Relaxed structures: TiTaGe

One point defect at a time was put into TiTaGe: Ti vacancy; Ta vacancy. The perfect cell has 30 atoms. Its lattice was held, and the atoms relaxed.

A neutral Ti vacancy in TiTaGe (I4/mmm), 30-atom cell, relaxed in r2SCAN:
{"group": "I4", "cell": {"a": 8.489, "c": 14.183}, "sites": [["Ge", "2a", 0, 0, 0.1552], ["Ge", "2a", 0, 0, 0.4435], ["Ge", "8c", 0.0998, 0.7008, 0.9433], ["Ge", "8c", 0.1013, 0.7011, 0.6571], ["Ta", "4b", 0, 0.5, 0.2999], ["Ta", "8c", 0.1001, 0.1996, 0.3006], ["Ta", "8c", 0.1002, 0.2003, 0.8005], ["Ti", "2a", 0, 0, 0.6274], ["Ti", "8c", 0.0994, 0.696, 0.1263], ["Ti", "8c", 0.1006, 0.7004, 0.4725]]}

A neutral Ti vacancy in TiTaGe (I4/mmm), 30-atom cell, relaxed in PBEsol:
{"group": "I4", "cell": {"a": 8.422, "c": 14.113}, "sites": [["Ge", "2a", 0, 0, 0.1535], ["Ge", "2a", 0, 0, 0.4435], ["Ge", "8c", 0.0991, 0.7041, 0.944], ["Ge", "8c", 0.1015, 0.7013, 0.6566], ["Ta", "4b", 0, 0.5, 0.3003], ["Ta", "8c", 0.0996, 0.2003, 0.8001], ["Ta", "8c", 0.1006, 0.1997, 0.3005], ["Ti", "2a", 0, 0, 0.6268], ["Ti", "8c", 0.0989, 0.7002, 0.4726], ["Ti", "8c", 0.0993, 0.6948, 0.1267]]}

A neutral Ta vacancy in TiTaGe (I4/mmm), 30-atom cell, relaxed in r2SCAN:
{"group": "C2/m", "cell": {"a": 12.005, "b": 14.183, "c": 8.489, "beta": 135.0}, "sites": [["Ge", "4g", 0, 0.1422, 0], ["Ge", "8j", 0.0962, 0.3568, 0.7978], ["Ge", "8j", 0.201, 0.1405, 0.5954], ["Ta", "2c", 0, 0, 0.5], ["Ta", "4i", 0.0869, 0, 0.2806], ["Ta", "4i", 0.1033, 0.5, 0.3336], ["Ta", "4i", 0.1881, 0.5, 0.0975], ["Ta", "4i", 0.2233, 0, 0.1266], ["Ti", "4g", 0, 0.3273, 0], ["Ti", "8j", 0.1064, 0.1716, 0.8035], ["Ti", "8j", 0.2, 0.3256, 0.6046]]}

A neutral Ta vacancy in TiTaGe (I4/mmm), 30-atom cell, relaxed in PBEsol:
{"group": "C2/m", "cell": {"a": 11.911, "b": 14.113, "c": 8.422, "beta": 135.0}, "sites": [["Ge", "4g", 0, 0.1422, 0], ["Ge", "8j", 0.0959, 0.3559, 0.7968], ["Ge", "8j", 0.2015, 0.1404, 0.5955], ["Ta", "2c", 0, 0, 0.5], ["Ta", "4i", 0.0871, 0, 0.2808], ["Ta", "4i", 0.1018, 0.5, 0.334], ["Ta", "4i", 0.1878, 0.5, 0.0972], ["Ta", "4i", 0.225, 0, 0.1286], ["Ti", "4g", 0, 0.327, 0], ["Ti", "8j", 0.1067, 0.1714, 0.8038], ["Ti", "8j", 0.201, 0.3248, 0.6054]]}
